Relaxed structures: Pb3Sn3Se2Te4

The amount of In in Pb3Sn3Se2Te4 was varied, by putting it in place of one Sn atom (site 2 of 2) in cells of 36 and 24 atoms. In each cell the atoms and the lattice relaxed.

Pb3Sn3Se2Te4 (C2/m), relaxed in HSE06:
{"group": "C2/m", "cell": {"a": 19.563, "b": 4.462, "c": 8.984, "beta": 103.82}, "sites": [["Pb", "2c", 0, 0, 0.5], ["Pb", "4i", 0.1715, 0.5, 0.8379], ["Se", "4i", 0.1613, 0, 0.0934], ["Sn", "2a", 0, 0, 0], ["Sn", "4i", 0.1658, 0.5, 0.3102], ["Te", "4i", 0.003, 0.5, 0.7565], ["Te", "4i", 0.1698, 0, 0.5845]]}

In substituting for Sn (site 2 of 2) in Pb3Sn3Se2Te4 (C2/m), 11.1% In, relaxed in r2SCAN (doubtful: the cells may differ in a second way, such as a distortion that only some of them made, so their differences needn't come from the stated change):
36
Lattice="2.0212 4.5396 -8.7322 -9.79 -2.1637 0.0032 -2.1616 9.0553 8.6863" pbc="T T T"
Te -8.279 4.564 -6.596
Sn -5.2 4.79 -5.969
Te -2.099 4.497 -5.111
Pb 0.979 4.534 -4.381
Te -5.562 2.244 -3.609
Te -5.635 6.777 -3.645
In -2.631 2.469 -2.812
Sn -2.706 6.956 -2.838
Te 0.466 2.196 -2.145
Te -9.252 4.553 -2.121
Te -9.316 9.089 -2.141
Pb -6.257 0.199 -1.367
Pb -6.238 4.695 -1.351
Pb -6.303 9.229 -1.374
Se -2.955 -0.062 -0.769
Se -3.018 8.934 -0.777
Se -2.985 4.473 -0.722
Sn -0.209 0.008 -0.051
Sn -0.274 9.059 -0.09
Sn -0.239 4.551 -0.043
Se -6.719 2.218 0.785
Se -6.742 6.755 0.784
Se -6.782 11.282 0.754
Pb -3.788 6.895 1.326
Pb -3.839 11.47 1.279
Pb -3.754 2.379 1.366
Te -10.329 4.561 2.132
Te -10.38 9.088 2.103
Sn -7.281 4.788 2.736
Sn -7.32 9.311 2.693
Te -4.242 9.036 3.643
Te -4.186 4.48 3.668
Pb -1.122 4.536 4.329
Pb -1.169 9.07 4.291
Te -7.724 6.772 5.075
Sn -4.788 7.001 5.83

In substituting for Sn (site 2 of 2) in Pb3Sn3Se2Te4 (C2/m), 11.1% In, relaxed in PBEsol:
36
Lattice="2.0832 4.4225 -8.6008 -9.6605 -2.2233 0.0426 -2.0609 8.8199 8.5932" pbc="T T T"
Sn -5.005 4.41 -5.851
Te -2.05 4.398 -4.98
Pb -8.571 2.197 -4.24
Te -5.48 2.199 -3.575
Te -5.504 6.612 -3.587
In -2.532 2.205 -2.687
Sn -2.536 6.616 -2.714
Te -9.108 -0.016 -2.054
Te -9.07 8.812 -2.052
Te -9.093 4.401 -2.048
Pb -6.031 -0.003 -1.325
Pb -5.987 4.41 -1.311
Pb -5.982 8.815 -1.314
Se -2.912 8.814 -0.756
Se -2.93 -0.016 -0.743
Se -2.948 4.404 -0.737
Sn -0.033 -0.002 -0.009
Sn -9.643 2.197 0.05
Sn 0.005 8.83 -0.007
Se -6.729 2.2 0.792
Se -6.715 6.609 0.786
Se -6.709 11.022 0.786
Pb -3.642 6.623 1.336
Pb -3.644 11.059 1.309
Pb -3.639 2.17 1.354
Te -0.553 2.207 2.097
Te -0.544 6.621 2.098
Te -0.553 11.035 2.094
Sn -7.107 4.414 2.736
Sn -7.103 8.827 2.725
Te -4.147 4.39 3.621
Te -4.138 8.827 3.632
Pb -1.042 4.413 4.292
Pb -1.026 8.824 4.294
Te -7.571 6.604 5.018
Sn -4.61 6.605 5.862

In substituting for Sn (site 2 of 2) in Pb3Sn3Se2Te4 (C2/m), 11.1% In, relaxed in HSE06 (doubtful: the cells may differ in a second way, such as a distortion that only some of them made, so their differences needn't come from the stated change):
36
Lattice="2.0227 4.5234 -8.697 -9.7472 -2.1795 0.0025 -2.1326 9.0356 8.6648" pbc="T T T"
Te 1.498 6.702 -6.574
Sn -5.159 4.74 -5.94
Te -2.079 4.479 -5.081
Pb -8.75 2.345 -4.354
Te -5.527 2.221 -3.593
Te -5.605 6.746 -3.636
In -2.612 2.469 -2.794
Sn -2.658 6.94 -2.805
Te 0.458 2.188 -2.143
Te -9.215 4.52 -2.12
Te -9.264 9.048 -2.142
Pb -6.242 9.192 -1.36
Pb -6.201 0.169 -1.349
Pb -6.185 4.673 -1.345
Se -2.951 -0.061 -0.775
Se -2.991 8.925 -0.772
Se -2.967 4.457 -0.736
Sn -0.206 9.04 -0.063
Sn -0.16 0.004 -0.035
Sn -0.176 4.533 -0.031
Se -6.722 2.187 0.775
Se -6.74 6.729 0.779
Se -6.772 11.237 0.753
Pb -3.745 6.879 1.34
Pb -3.791 11.425 1.301
Pb -3.715 2.364 1.357
Te -10.3 4.525 2.114
Te -10.336 9.048 2.098
Sn -7.228 4.745 2.745
Sn -7.262 9.247 2.711
Te -4.166 4.469 3.644
Te -4.213 9.017 3.648
Pb -1.087 4.525 4.323
Pb -1.13 9.047 4.295
Te -7.683 6.747 5.048
Sn -4.734 6.968 5.849

In substituting for Sn (site 2 of 2) in Pb3Sn3Se2Te4 (C2/m), 16.7% In, relaxed in r2SCAN (doubtful: the cells may differ in a second way, such as a distortion that only some of them made, so their differences needn't come from the stated change):
24
Lattice="-0.0745 9.0441 -0.0528 2.0395 0.0343 -8.7312 -9.7659 -2.18 -0.0161" pbc="T T T"
Se -4.679 6.741 -7.988
Se -4.653 2.242 -7.919
Pb -1.718 6.935 -7.466
Pb -1.665 2.384 -7.399
Te -8.232 0.038 -6.6
Te -8.252 4.553 -6.633
Sn -5.186 4.745 -6.074
Sn -5.14 0.26 -5.993
Te -2.062 -0.005 -5.082
Te -2.131 4.516 -5.065
Pb 1.016 0.023 -4.364
Pb 0.94 4.555 -4.437
Te -5.598 2.229 -3.645
Te -5.582 6.748 -3.632
Sn -2.657 2.455 -2.898
In -2.649 6.974 -2.884
Te 0.422 6.724 -2.169
Te -9.202 0.01 -2.127
Pb -6.172 0.147 -1.373
Pb -6.244 4.69 -1.425
Se -2.993 4.443 -0.784
Se -2.941 -0.086 -0.718
Sn -0.239 4.529 -0.081
Sn -0.194 0.031 -0.044

In substituting for Sn (site 2 of 2) in Pb3Sn3Se2Te4 (C2/m), 16.7% In, relaxed in PBEsol:
24
Lattice="0.0094 8.8208 -0.0137 2.0494 0.0155 -8.5929 -9.635 -2.2155 0.0211" pbc="T T T"
Se -4.666 2.216 -7.824
Se -4.657 6.628 -7.835
Pb -1.586 2.218 -7.265
Pb -1.591 6.638 -7.286
Te 1.497 2.207 -6.493
Te 1.492 6.621 -6.506
Sn -5.015 0.018 -5.861
Sn -5.025 4.417 -5.892
Te -2.066 0.006 -4.987
Te -2.087 4.415 -4.984
Pb 1.007 4.413 -4.312
Pb -8.572 6.596 -4.262
Te -5.509 2.205 -3.599
Te -5.467 6.613 -3.591
Sn -2.549 2.217 -2.731
In -2.512 6.624 -2.728
Te -9.073 -0.015 -2.068
Te -9.078 4.397 -2.076
Pb -5.976 0.003 -1.311
Pb -5.984 4.428 -1.343
Se -2.928 0.001 -0.741
Se -2.921 4.379 -0.749
Sn -0.033 0.003 -0.002
Sn -0.029 4.402 -0.007

In substituting for Sn (site 2 of 2) in Pb3Sn3Se2Te4 (C2/m), 16.7% In, relaxed in HSE06 (doubtful: the cells may differ in a second way, such as a distortion that only some of them made, so their differences needn't come from the stated change):
24
Lattice="-0.0701 9.0185 -0.0244 2.0526 0.0081 -8.6929 -9.7287 -2.1782 0.0008" pbc="T T T"
Se -4.649 2.206 -7.895
Se -4.681 6.695 -7.935
Pb -1.686 6.89 -7.382
Pb -1.648 2.36 -7.331
Te 1.526 2.192 -6.572
Te -8.226 4.518 -6.584
Sn -5.156 4.696 -5.983
Sn -5.109 0.226 -5.935
Te -2.043 -0.023 -5.066
Te -2.112 4.499 -5.027
Pb 0.97 4.52 -4.383
Pb -8.697 -2.168 -4.341
Te -5.57 2.218 -3.63
Te -5.546 6.72 -3.604
Sn -2.617 2.442 -2.828
In -2.637 6.955 -2.81
Te 0.423 6.694 -2.157
Te -9.171 0.006 -2.117
Pb -6.209 4.662 -1.365
Pb -6.137 0.139 -1.346
Se -2.974 4.446 -0.788
Se -2.929 -0.083 -0.728
Sn -0.136 0.015 -0.028
Sn -0.196 4.508 -0.045
